Relaxed structures: Mo4S3Se3Te2

One point defect at a time was put into Mo4S3Se3Te2: Mo vacancy (site 1 of 4); Te vacancy (site 2 of 2). The perfect cell has 24 atoms. Its lattice was held, and the atoms relaxed.

Mo4S3Se3Te2 (Pm), relaxed in PBE+D3(BJ) (GPAW):
{"group": "Pm", "cell": {"a": 5.67, "b": 3.277, "c": 12.778, "beta": 90.45}, "sites": [["Mo", "1a", 0.3423, 0, 0.2633], ["Mo", "1a", 0.9946, 0, 0.7455], ["Mo", "1b", 0.4948, 0.5, 0.7456], ["Mo", "1b", 0.8353, 0.5, 0.2641], ["S", "1a", 0.326, 0, 0.6278], ["S", "1b", 0.5064, 0.5, 0.3805], ["S", "1b", 0.8299, 0.5, 0.8632], ["Se", "1a", 0.0092, 0, 0.3932], ["Se", "1a", 0.3306, 0, 0.8778], ["Se", "1b", 0.8253, 0.5, 0.6127], ["Te", "1a", 0.0021, 0, 0.1145], ["Te", "1b", 0.5036, 0.5, 0.112]]}

A neutral Mo vacancy (site 1 of 4) in Mo4S3Se3Te2 (Pm), 24-atom cell, relaxed in PBE+D3(BJ) (GPAW):
23
Lattice="-5.6704 3.277 0.0211 5.6704 3.277 -0.0211 0.0534 -3.277 -12.778" pbc="T T T"
Se 3.632 0 -11.429
Se -1.871 0 -11.226
S 0.949 -1.722 -10.863
S 0.949 1.722 -10.863
Mo 0.101 0 -9.619
Mo 2.997 1.543 -9.559
Mo -2.673 1.734 -9.538
S -1.426 3.277 -8.308
S -1.808 0 -8.084
Se 1.256 -1.255 -7.721
Se 1.256 1.255 -7.721
Se -0.115 0 -4.995
Se -0.074 3.277 -5.036
S 2.766 1.643 -4.852
S -2.904 1.634 -4.831
Mo 0.887 1.639 -3.373
Mo -1.968 3.277 -3.359
Mo 3.675 3.277 -3.35
Mo 0.887 4.915 -3.373
Te -0.062 0 -1.446
Te 2.757 1.623 -1.432
Te -2.913 1.654 -1.411
Te -0.056 3.277 -1.442

A neutral Te vacancy (site 2 of 2) in Mo4S3Se3Te2 (Pm), 24-atom cell, relaxed in PBE+D3(BJ) (GPAW):
23
Lattice="-5.6704 3.277 0.0211 5.6704 3.277 -0.0211 0.0534 -3.277 -12.778" pbc="T T T"
Se -1.861 -0.012 -11.22
Se 3.809 0.012 -11.241
S 0.983 -1.638 -11.04
S 0.985 1.638 -11.035
Mo 0.04 0 -9.534
Mo -2.791 1.638 -9.528
Mo 2.875 1.638 -9.535
Mo 0.04 3.277 -9.534
S -1.842 0.003 -8.02
S -1.842 3.274 -8.02
Se -4.672 1.638 -7.823
Se 0.99 1.638 -7.835
Se -0.02 -0.035 -4.987
Se -0.02 3.312 -4.987
S -2.816 1.638 -4.908
S 2.891 1.638 -4.837
Mo 0.979 1.638 -3.375
Mo -1.944 3.2 -3.351
Mo 3.726 3.354 -3.372
Mo 1.077 4.915 -3.37
Te 0.029 0.003 -1.461
Te 0.029 3.274 -1.461
Te 2.844 1.638 -1.44
